Relaxed structures: FePtNi

One point defect at a time was put into FePtNi: Pt-on-Fe antisite (14-fold site); Pt vacancy (next to 5 Fe and 8 Pt); Fe-on-Pt antisite (next to 5 Ni and 8 Pt). The perfect cell has 24 atoms. Its lattice was held, and the atoms relaxed.

FePtNi (P4mm), spin-polarized, relaxed in r2SCAN:
{"group": "P4mm", "cell": {"a": 2.905, "c": 9.044}, "sites": [["Fe", "1a", 0, 0, 0.6934], ["Fe", "1b", 0.5, 0.5, 0.853], ["Ni", "1a", 0, 0, 0.9978], ["Ni", "1b", 0.5, 0.5, 0.1339], ["Pt", "1a", 0, 0, 0.3002], ["Pt", "1b", 0.5, 0.5, 0.5216]]}

FePtNi (P4mm), spin-polarized, relaxed in PBEsol:
{"group": "P4mm", "cell": {"a": 2.824, "c": 9.287}, "sites": [["Fe", "1a", 0, 0, 0.6974], ["Fe", "1b", 0.5, 0.5, 0.8503], ["Ni", "1a", 0, 0, 0.9897], ["Ni", "1b", 0.5, 0.5, 0.1344], ["Pt", "1a", 0, 0, 0.3062], ["Pt", "1b", 0.5, 0.5, 0.522]]}

A neutral Pt-on-Fe antisite (14-fold site) in FePtNi (P4mm), 24-atom cell, spin-polarized, relaxed in r2SCAN:
{"group": "I4mm", "cell": {"a": 5.809, "c": 18.088}, "sites": [["Fe", "2a", 0, 0, 0.8263], ["Fe", "4b", 0, 0.5, 0.324], ["Fe", "8c", 0.2484, 0.2484, 0.9051], ["Ni", "2a", 0, 0, 0.1843], ["Ni", "2a", 0, 0, 0.6779], ["Ni", "4b", 0, 0.5, 0.1821], ["Ni", "8c", 0.2379, 0.2379, 0.7494], ["Pt", "2a", 0, 0, 0.3235], ["Pt", "2a", 0, 0, 0.493], ["Pt", "2a", 0, 0, 0.9889], ["Pt", "4b", 0, 0.5, 0.4894], ["Pt", "8c", 0.2468, 0.2468, 0.0992]]}

A neutral Pt-on-Fe antisite (14-fold site) in FePtNi (P4mm), 24-atom cell, spin-polarized, relaxed in PBEsol:
{"group": "I4mm", "cell": {"a": 5.647, "c": 18.573}, "sites": [["Fe", "2a", 0, 0, 0.8344], ["Fe", "4b", 0, 0.5, 0.3251], ["Fe", "8c", 0.2467, 0.2467, 0.404], ["Ni", "2a", 0, 0, 0.1854], ["Ni", "2a", 0, 0, 0.673], ["Ni", "4b", 0, 0.5, 0.1821], ["Ni", "8c", 0.2272, 0.2272, 0.7523], ["Pt", "2a", 0, 0, 0.3188], ["Pt", "2a", 0, 0, 0.4949], ["Pt", "2a", 0, 0, 0.9878], ["Pt", "4b", 0, 0.5, 0.49], ["Pt", "8c", 0.2446, 0.2446, 0.0966]]}

A neutral Pt vacancy (next to 5 Fe and 8 Pt) in FePtNi (P4mm), 24-atom cell, spin-polarized, relaxed in r2SCAN:
{"group": "I4mm", "cell": {"a": 5.809, "c": 18.088}, "sites": [["Fe", "2a", 0, 0, 0.3207], ["Fe", "2a", 0, 0, 0.8294], ["Fe", "4b", 0, 0.5, 0.3247], ["Fe", "8c", 0.2399, 0.2399, 0.4064], ["Ni", "2a", 0, 0, 0.182], ["Ni", "2a", 0, 0, 0.6795], ["Ni", "4b", 0, 0.5, 0.1815], ["Ni", "8c", 0.2443, 0.2443, 0.7522], ["Pt", "2a", 0, 0, 0.9889], ["Pt", "4b", 0, 0.5, 0.4886], ["Pt", "8c", 0.2488, 0.2488, 0.5967]]}

A neutral Pt vacancy (next to 5 Fe and 8 Pt) in FePtNi (P4mm), 24-atom cell, spin-polarized, relaxed in PBEsol:
{"group": "I4mm", "cell": {"a": 5.647, "c": 18.573}, "sites": [["Fe", "2a", 0, 0, 0.32], ["Fe", "2a", 0, 0, 0.8357], ["Fe", "4b", 0, 0.5, 0.3267], ["Fe", "8c", 0.2373, 0.2373, 0.4045], ["Ni", "2a", 0, 0, 0.1837], ["Ni", "2a", 0, 0, 0.677], ["Ni", "4b", 0, 0.5, 0.1813], ["Ni", "8c", 0.2387, 0.2387, 0.756], ["Pt", "2a", 0, 0, 0.9874], ["Pt", "4b", 0, 0.5, 0.4879], ["Pt", "8c", 0.2494, 0.2494, 0.5933]]}

A neutral Fe-on-Pt antisite (next to 5 Ni and 8 Pt) in FePtNi (P4mm), 24-atom cell, spin-polarized, relaxed in r2SCAN:
{"group": "I4mm", "cell": {"a": 5.809, "c": 18.088}, "sites": [["Fe", "2a", 0, 0, 0.155], ["Fe", "2a", 0, 0, 0.345], ["Fe", "2a", 0, 0, 0.6539], ["Fe", "4b", 0, 0.5, 0.154], ["Fe", "8c", 0.2473, 0.2473, 0.0737], ["Ni", "2a", 0, 0, 0.5092], ["Ni", "2a", 0, 0, 0.9985], ["Ni", "4b", 0, 0.5, 0.4986], ["Ni", "8c", 0.2355, 0.2355, 0.43], ["Pt", "2a", 0, 0, 0.8537], ["Pt", "4b", 0, 0.5, 0.3493], ["Pt", "8c", 0.2492, 0.2492, 0.2415]]}

A neutral Fe-on-Pt antisite (next to 5 Ni and 8 Pt) in FePtNi (P4mm), 24-atom cell, spin-polarized, relaxed in PBEsol:
{"group": "I4mm", "cell": {"a": 5.647, "c": 18.573}, "sites": [["Fe", "2a", 0, 0, 0.1542], ["Fe", "2a", 0, 0, 0.3414], ["Fe", "2a", 0, 0, 0.6511], ["Fe", "4b", 0, 0.5, 0.1522], ["Fe", "8c", 0.2455, 0.2455, 0.0748], ["Ni", "2a", 0, 0, 0.512], ["Ni", "2a", 0, 0, 0.9983], ["Ni", "4b", 0, 0.5, 0.004], ["Ni", "8c", 0.2306, 0.2306, 0.43], ["Pt", "2a", 0, 0, 0.8526], ["Pt", "4b", 0, 0.5, 0.3468], ["Pt", "8c", 0.2495, 0.2495, 0.7412]]}
